Relaxed structures: VTe2

In VTe2, every V atom was replaced by Nb, Hf or Pt. Each began in the structure of VTe2, and the atoms and the lattice relaxed within its symmetry.

NbTe2 (P-3m1), relaxed in PBE+D3(BJ) (VASP):
{"group": "P-3m1", "cell": {"a": 3.632, "c": 6.577}, "sites": [["Nb", "1a", 0, 0, 0], ["Te", "2d", "1/3", "2/3", 0.2793]]}

PtTe2 (P-3m1), held on the lattice of VTe2, relaxed in PBE+D3(BJ) (VASP):
{"group": "P-3m1", "cell": {"a": 3.575, "c": 6.35}, "sites": [["Pt", "1a", 0, 0, 0], ["Te", "2d", "1/3", "2/3", 0.268]]}
